Relaxed structures: CrMn3Te8

Sheets with different numbers of (0001) layers were taken from layered CrMn3Te8, stacked as in the bulk. Each sheet stands free in vacuum, and its atoms and in-plane lattice relaxed.

A sheet of CrMn3Te8 (R-3m), 1 layer, spin-polarized, relaxed in rVV10:
12
Lattice="7.565 0 0 -3.7825 6.5515 0 0 0 16.1184" pbc="T T F"
Te 0 2.168 6.454
Te 3.782 2.184 6.481
Te -1.905 5.468 6.454
Te 1.905 5.468 6.454
Mn 1.891 1.092 8.059
Mn 5.674 1.092 8.059
Cr 0 4.368 8.059
Mn 3.782 4.368 8.059
Te 0 0 9.637
Te 3.782 0.016 9.664
Te 1.905 3.268 9.664
Te 5.66 3.268 9.664

A sheet of CrMn3Te8 (R-3m), 2 layers, spin-polarized, relaxed in rVV10:
24
Lattice="7.6104 0 0 -3.8052 6.5908 0 0 0 22.4855" pbc="T T F"
Te 0 2.188 6.382
Te 3.805 2.197 6.406
Te -1.91 5.497 6.382
Te 1.91 5.497 6.382
Mn 1.9 1.097 7.983
Mn 5.71 1.097 7.983
Cr 0 4.394 7.993
Mn 3.805 4.397 7.983
Te 0 0 9.553
Te 3.805 0.013 9.572
Te 1.914 3.289 9.572
Te 5.696 3.289 9.572
Te 1.914 1.105 12.914
Te 5.696 1.105 12.914
Te 0 4.394 12.933
Te 3.805 4.381 12.914
Cr 0 0 14.493
Mn -1.9 3.297 14.502
Mn 1.9 3.297 14.502
Mn 0 6.588 14.502
Te 0 2.206 16.103
Te 3.805 2.197 16.08
Te -1.895 5.488 16.103
Te 1.895 5.488 16.103
